Relaxed structures: Zn2SSe

One point defect at a time was put into strained Zn2SSe: Zn vacancy (next to 1 S and 3 Se); Se vacancy. The perfect cell has 36 atoms. Its lattice was held, and the atoms relaxed.

Zn2SSe (P3m1), under -3% of biaxial strain in the (0001) plane, relaxed in PBE (VASP):
{"group": "P3m1", "cell": {"a": 3.83, "c": 6.598}, "sites": [["S", "1b", "1/3", "2/3", 0.3721], ["Se", "1c", "2/3", "1/3", 0.8683], ["Zn", "1b", "1/3", "2/3", 0.0166], ["Zn", "1c", "2/3", "1/3", 0.4931]]}

A neutral Zn vacancy (next to 1 S and 3 Se) in Zn2SSe (P3m1), under -3% of biaxial strain in the (0001) plane, 36-atom cell, spin-polarized, relaxed in PBE (VASP):
{"group": "R3m", "cell": {"a": 11.489, "c": 19.793}, "sites": [["S", "3a", 0, 0, 0.0084], ["S", "3a", 0, 0, 0.3474], ["S", "3a", 0, 0, 0.6784], ["S", "18c", 0.0004, 0.3352, 0.3464], ["Se", "9b", 0.1983, 0.0992, 0.8462], ["Se", "9b", 0.2215, 0.4429, 0.1782], ["Se", "9b", 0.2218, 0.4437, 0.8454], ["Zn", "3a", 0, 0, 0.2297], ["Zn", "3a", 0, 0, 0.5607], ["Zn", "9b", 0.2125, 0.1062, 0.0522], ["Zn", "9b", 0.2209, 0.4419, 0.0516], ["Zn", "9b", 0.2217, 0.1108, 0.722], ["Zn", "18c", 0.0086, 0.3392, 0.561]]}

A neutral Se vacancy in Zn2SSe (P3m1), under -3% of biaxial strain in the (0001) plane, 36-atom cell, relaxed in PBE (VASP):
{"group": "R3m", "cell": {"a": 11.489, "c": 19.793}, "sites": [["S", "9b", 0.1065, 0.5533, 0.8999], ["S", "9b", 0.1093, 0.5547, 0.5696], ["S", "9b", 0.1093, 0.2187, 0.5704], ["Se", "3a", 0, 0, 0.067], ["Se", "3a", 0, 0, 0.7389], ["Se", "18c", 0.007, 0.3234, 0.4029], ["Zn", "3a", 0, 0, 0.2453], ["Zn", "3a", 0, 0, 0.6155], ["Zn", "3a", 0, 0, 0.9405], ["Zn", "9b", 0.081, 0.162, 0.45], ["Zn", "9b", 0.1062, 0.5531, 0.7789], ["Zn", "9b", 0.1068, 0.5534, 0.4504], ["Zn", "18c", 0.0017, 0.3334, 0.6112]]}
